Relaxed structures: CaIr2RhAl4

The amount of Ru in CaIr2RhAl4 was varied, by putting it in place of one Ir atom in cells of 32 and 16 atoms. In each cell the atoms and the lattice relaxed.

CaIr2RhAl4 (R-3m), relaxed in r2SCAN+SOC:
{"group": "R-3m", "cell": {"a": 4.204, "c": 26.204}, "sites": [["Al", "6c", 0, 0, 0.133], ["Al", "6c", 0, 0, 0.4072], ["Ca", "3a", 0, 0, 0], ["Ir", "6c", 0, 0, 0.2355], ["Rh", "3b", 0, 0, 0.5]]}

CaIr2RhAl4 (R-3m), relaxed in HSE06:
{"group": "R-3m", "cell": {"a": 4.195, "c": 26.132}, "sites": [["Al", "6c", 0, 0, 0.1328], ["Al", "6c", 0, 0, 0.4071], ["Ca", "3a", 0, 0, 0], ["Ir", "6c", 0, 0, 0.2352], ["Rh", "3b", 0, 0, 0.5]]}

CaIr2RhAl4 (R-3m), relaxed in HSE12:
{"group": "R-3m", "cell": {"a": 4.188, "c": 26.11}, "sites": [["Al", "6c", 0, 0, 0.1328], ["Al", "6c", 0, 0, 0.4072], ["Ca", "3a", 0, 0, 0], ["Ir", "6c", 0, 0, 0.2351], ["Rh", "3b", 0, 0, 0.5]]}

Ru substituting for Ir in CaIr2RhAl4 (R-3m), 12.5% Ru, relaxed in r2SCAN:
{"group": "R3m", "cell": {"a": 8.4, "c": 26.282}, "sites": [["Al", "3a", 0, 0, 0.0928], ["Al", "3a", 0, 0, 0.3659], ["Al", "3a", 0, 0, 0.6329], ["Al", "3a", 0, 0, 0.9072], ["Al", "9b", 0.0002, 0.5001, 0.3669], ["Al", "9b", 0.0005, 0.5002, 0.0927], ["Al", "9b", 0.0027, 0.5014, 0.9075], ["Al", "9b", 0.1676, 0.3351, 0.966], ["Ca", "3a", 0, 0, 0.5005], ["Ca", "9b", 0.0002, 0.5001, 0.5], ["Ir", "3a", 0, 0, 0.7358], ["Ir", "9b", 0, 0.5, 0.2647], ["Ir", "9b", 0.0002, 0.5001, 0.7353], ["Rh", "3a", 0, 0, 0.9999], ["Rh", "9b", 0.1672, 0.3344, 0.3336], ["Ru", "3a", 0, 0, 0.265]]}

Ru substituting for Ir in CaIr2RhAl4 (R-3m), 12.5% Ru, relaxed in PBEsol:
{"group": "R3m", "cell": {"a": 8.395, "c": 25.801}, "sites": [["Al", "3a", 0, 0, 0.0949], ["Al", "3a", 0, 0, 0.3665], ["Al", "3a", 0, 0, 0.6325], ["Al", "3a", 0, 0, 0.9053], ["Al", "9b", 0.0001, 0.5001, 0.3674], ["Al", "9b", 0.0006, 0.5003, 0.0947], ["Al", "9b", 0.0029, 0.5014, 0.9055], ["Al", "9b", 0.1676, 0.3352, 0.9655], ["Ca", "3a", 0, 0, 0.5006], ["Ca", "9b", 0.0004, 0.5002, 0.4999], ["Ir", "3a", 0, 0, 0.7366], ["Ir", "9b", 0.0001, 0.5001, 0.2639], ["Ir", "9b", 0.0003, 0.5001, 0.736], ["Rh", "3a", 0, 0, 0.9999], ["Rh", "9b", 0.1672, 0.3344, 0.3335], ["Ru", "3a", 0, 0, 0.2642]]}

Ru substituting for Ir in CaIr2RhAl4 (R-3m), 12.5% Ru, relaxed in HSE06:
{"group": "R3m", "cell": {"a": 8.381, "c": 26.216}, "sites": [["Al", "3a", 0, 0, 0.0929], ["Al", "3a", 0, 0, 0.3673], ["Al", "3a", 0, 0, 0.6343], ["Al", "3a", 0, 0, 0.9072], ["Al", "9b", 0.0021, 0.501, 0.3675], ["Al", "9b", 0.1667, 0.3335, 0.9663], ["Al", "9b", 0.1669, 0.3339, 0.2405], ["Al", "9b", 0.1684, 0.3368, 0.4259], ["Ca", "3a", 0, 0, 0.4993], ["Ca", "9b", 0.1668, 0.3335, 0.8334], ["Ir", "3a", 0, 0, 0.2646], ["Ir", "9b", 0.1667, 0.3334, 0.0681], ["Ir", "9b", 0.1668, 0.3335, 0.5984], ["Rh", "3a", 0, 0, 0.0001], ["Rh", "9b", 0.0013, 0.5007, 0.9997], ["Ru", "3a", 0, 0, 0.7346]]}

Ru substituting for Ir in CaIr2RhAl4 (R-3m), 12.5% Ru, relaxed in HSE12:
{"group": "R3m", "cell": {"a": 8.367, "c": 26.186}, "sites": [["Al", "3a", 0, 0, 0.0928], ["Al", "3a", 0, 0, 0.3674], ["Al", "3a", 0, 0, 0.6343], ["Al", "3a", 0, 0, 0.9073], ["Al", "9b", 0.0021, 0.5011, 0.3675], ["Al", "9b", 0.1668, 0.3335, 0.9663], ["Al", "9b", 0.1669, 0.3339, 0.2406], ["Al", "9b", 0.1685, 0.337, 0.4258], ["Ca", "3a", 0, 0, 0.4993], ["Ca", "9b", 0.1667, 0.3335, 0.8334], ["Ir", "3a", 0, 0, 0.2647], ["Ir", "9b", 0.1667, 0.3334, 0.068], ["Ir", "9b", 0.1668, 0.3335, 0.5985], ["Rh", "3a", 0, 0, 0.0001], ["Rh", "9b", 0.0014, 0.5007, 0.9997], ["Ru", "3a", 0, 0, 0.7345]]}

Ru substituting for Ir in CaIr2RhAl4 (R-3m), 25% Ru, relaxed in r2SCAN:
16
Lattice="4.2006 0 0 -2.1003 -3.6379 0 -2.1003 1.2126 -17.5031" pbc="T T T"
Al 0 0 -15.562
Ir -2.1 -1.213 -14.892
Al 0 -2.425 -14.007
Rh 0 0 -13.112
Al -2.1 -1.213 -12.228
Ir 0 -2.425 -11.307
Al 0 0 -10.681
Ca -2.1 -1.213 -8.753
Al 0 -2.425 -6.82
Ir 0 0 -6.217
Al 2.1 -1.213 -5.246
Rh 0 -2.425 -4.402
Al 0 0 -3.474
Ru 2.1 -1.213 -2.61
Al 0 -2.425 -1.957
Ca 0 0 -0.005

Ru substituting for Ir in CaIr2RhAl4 (R-3m), 25% Ru, relaxed in PBEsol:
16
Lattice="4.1979 0 0 -2.0989 -3.6355 0 -2.0989 1.2118 -17.1824" pbc="T T T"
Al 0 0 -15.331
Ir -2.099 -1.212 -14.64
Al 0 -2.424 -13.763
Rh 0 0 -12.872
Al -2.099 -1.212 -11.992
Ir 0 -2.424 -11.082
Al 0 0 -10.433
Ca -2.099 -1.212 -8.593
Al 0 -2.424 -6.746
Ir 0 0 -6.118
Al 2.099 -1.212 -5.163
Rh 0 -2.424 -4.321
Al 0 0 -3.399
Ru 2.099 -1.212 -2.539
Al 0 -2.424 -1.873
Ca 0 0 -0.003

Ru substituting for Ir in CaIr2RhAl4 (R-3m), 25% Ru, relaxed in r2SCAN+SOC:
16
Lattice="4.2004 0 0 -2.1002 -3.6377 0 -2.1002 1.2126 -17.503" pbc="T T T"
Al 0 0 -15.562
Ir -2.1 -1.213 -14.889
Al 0 -2.425 -14.008
Rh 0 0 -13.111
Al -2.1 -1.213 -12.226
Ir 0 -2.425 -11.311
Al 0 0 -10.679
Ca -2.1 -1.213 -8.75
Al 0 -2.425 -6.821
Ir 0 0 -6.214
Al 2.1 -1.213 -5.25
Rh 0 -2.425 -4.403
Al 0 0 -3.477
Ru 2.1 -1.213 -2.61
Al 0 -2.425 -1.957
Ca 0 0 -0.004

Ru substituting for Ir in CaIr2RhAl4 (R-3m), 25% Ru, relaxed in HSE06:
16
Lattice="4.1917 0 0 -2.0958 -3.6301 0 -2.0958 1.21 -17.4463" pbc="T T T"
Al 0 0 -15.512
Ir -2.096 -1.21 -14.833
Al 0 -2.42 -13.965
Rh 0 0 -13.067
Al -2.096 -1.21 -12.184
Ir 0 -2.42 -11.282
Al 0 0 -10.642
Ca -2.096 -1.21 -8.723
Al 0 -2.42 -6.802
Ir 0 0 -6.188
Al 2.096 -1.21 -5.225
Rh 0 -2.42 -4.394
Al 0 0 -3.457
Ru 2.096 -1.21 -2.615
Al 0 -2.42 -1.953
Ca 0 0 -0.006

Ru substituting for Ir in CaIr2RhAl4 (R-3m), 25% Ru, relaxed in HSE12:
16
Lattice="4.185 0 0 -2.0925 -3.6243 0 -2.0925 1.2081 -17.4313" pbc="T T T"
Al 0 0 -15.495
Ir -2.092 -1.208 -14.815
Al 0 -2.416 -13.954
Rh 0 0 -13.055
Al -2.092 -1.208 -12.172
Ir 0 -2.416 -11.275
Al 0 0 -10.636
Ca -2.092 -1.208 -8.716
Al 0 -2.416 -6.794
Ir 0 0 -6.18
Al 2.092 -1.208 -5.221
Rh 0 -2.416 -4.392
Al 0 0 -3.452
Ru 2.092 -1.208 -2.619
Al 0 -2.416 -1.956
Ca 0 0 -0.006
